Relaxed structures: TlInSn2Bi2

The Tl and In atoms of TlInSn2Bi2 were arranged in different patterns on the sites that they share. All patterns used one cell of 24 atoms with 8 of these sites, and the atoms and the lattice relaxed.

TlInSn2Bi2 (Pm), relaxed in PBEsol:
{"group": "Pm", "cell": {"a": 5.885, "b": 3.395, "c": 8.507, "beta": 90.15}, "sites": [["Bi", "1a", 0.6567, 0, 0.6568], ["Bi", "1b", 0.1598, 0.5, 0.6502], ["In", "1b", 0.5022, 0.5, 0.9986], ["Sn", "1a", 0.3438, 0, 0.3234], ["Sn", "1b", 0.8361, 0.5, 0.3278], ["Tl", "1a", 0.0015, 0, 0.9993]]}

TlInSn2Bi2 (Pc), relaxed in PBEsol:
{"group": "Pc", "cell": {"a": 8.525, "b": 6.784, "c": 5.879, "beta": 90.05}, "sites": [["Bi", "2a", 0.3456, 0.3789, 0.3532], ["Bi", "2a", 0.3457, 0.1237, 0.8531], ["In", "2a", 0.0005, 0.3776, 0.9948], ["Sn", "2a", 0.6723, 0.1256, 0.1507], ["Sn", "2a", 0.6761, 0.3804, 0.6559], ["Tl", "2a", 0, 0.1267, 0.4944]]}
